Relaxed structures: GaAlO3

In GaAlO3, one Ga atom in 8 was replaced by Zn, Sn or Pb. All runs used one cell of 40 atoms, in which the atoms and the lattice relaxed.

Zn substituting for Ga in GaAlO3 (R32), 1 in 8, spin-polarized, relaxed in PBE (VASP):
{"group": "R3", "cell": {"a": 9.9, "c": 13.387}, "sites": [["Al", "3a", 0, 0, 0.3966], ["Al", "3a", 0, 0, 0.6033], ["Al", "9b", 0.1665, 0.8318, 0.9364], ["Al", "9b", 0.1666, 0.334, 0.7303], ["Ga", "3a", 0, 0, 0.899], ["Ga", "9b", 0.1664, 0.8324, 0.4382], ["Ga", "9b", 0.1671, 0.3343, 0.2285], ["O", "9b", 0.0008, 0.8543, 0.5], ["O", "9b", 0.0077, 0.6737, 0.3342], ["O", "9b", 0.0083, 0.1742, 0.3328], ["O", "9b", 0.0199, 0.8345, 0.8334], ["O", "9b", 0.02, 0.3341, 0.8323], ["O", "9b", 0.1608, 0.6881, 0.8345], ["O", "9b", 0.1631, 0.0008, 0.9972], ["O", "9b", 0.167, 0.4921, 0.3332], ["Zn", "3a", 0, 0, 0.1086]]}

Sn substituting for Ga in GaAlO3 (R32), 1 in 8, relaxed in PBE (VASP):
{"group": "R3", "cell": {"a": 10.0, "c": 13.456}, "sites": [["Al", "3a", 0, 0, 0.3955], ["Al", "3a", 0, 0, 0.6014], ["Al", "9b", 0.0013, 0.5023, 0.6041], ["Al", "9b", 0.0073, 0.5033, 0.3962], ["Ga", "3a", 0, 0, 0.8919], ["Ga", "9b", 0.0012, 0.5016, 0.1063], ["Ga", "9b", 0.1677, 0.3387, 0.2303], ["O", "9b", 0.0009, 0.8558, 0.4994], ["O", "9b", 0.0074, 0.1737, 0.3318], ["O", "9b", 0.009, 0.6735, 0.3349], ["O", "9b", 0.0185, 0.8358, 0.8327], ["O", "9b", 0.021, 0.3341, 0.8317], ["O", "9b", 0.1498, 0.6876, 0.8364], ["O", "9b", 0.1659, 0.0036, 0.9972], ["O", "9b", 0.1691, 0.4933, 0.3321], ["Sn", "3a", 0, 0, 0.1117]]}

Pb substituting for Ga in GaAlO3 (R32), 1 in 8, spin-polarized, relaxed in PBE (VASP):
{"group": "R3", "cell": {"a": 10.028, "c": 13.464}, "sites": [["Al", "3a", 0, 0, 0.3949], ["Al", "3a", 0, 0, 0.6008], ["Al", "9b", 0.0034, 0.5044, 0.6045], ["Al", "9b", 0.008, 0.5029, 0.3959], ["Ga", "3a", 0, 0, 0.8973], ["Ga", "9b", 0.165, 0.8309, 0.4404], ["Ga", "9b", 0.1685, 0.3411, 0.2308], ["O", "9b", 0.0023, 0.8569, 0.4986], ["O", "9b", 0.0068, 0.1724, 0.3294], ["O", "9b", 0.0107, 0.6735, 0.3356], ["O", "9b", 0.0176, 0.8389, 0.8324], ["O", "9b", 0.0208, 0.3352, 0.8299], ["O", "9b", 0.1378, 0.688, 0.8374], ["O", "9b", 0.1691, 0.4974, 0.6618], ["O", "9b", 0.1697, 0.4934, 0.3312], ["Pb", "3a", 0, 0, 0.1232]]}
